Relaxed structures: Sr2HfMnO6

In Sr2HfMnO6, every Hf atom was replaced by Zr or Sn. Each began in the structure of Sr2HfMnO6, and the atoms and the lattice relaxed within its symmetry.

Sr2ZrMnO6 (P4/mmm), spin-polarized, not the ground state, unstable to distortion according to a learned potential, relaxed in PBE (VASP):
{"group": "P4/mmm", "cell": {"a": 4.058, "c": 7.93}, "sites": [["Mn", "1d", 0.5, 0.5, 0.5], ["O", "2e", 0, 0.5, 0.5], ["O", "2f", 0, 0.5, 0], ["O", "2h", 0.5, 0.5, 0.2662], ["Sr", "2g", 0, 0, 0.2695], ["Zr", "1c", 0.5, 0.5, 0]]}

Sr2SnMnO6 (P4/mmm), spin-polarized, not the ground state, unstable to distortion according to a learned potential, relaxed in PBE (VASP):
{"group": "P4/mmm", "cell": {"a": 3.993, "c": 7.953}, "sites": [["Mn", "1d", 0.5, 0.5, 0.5], ["O", "2e", 0, 0.5, 0.5], ["O", "2f", 0, 0.5, 0], ["O", "2h", 0.5, 0.5, 0.2643], ["Sn", "1c", 0.5, 0.5, 0], ["Sr", "2g", 0, 0, 0.2676]]}
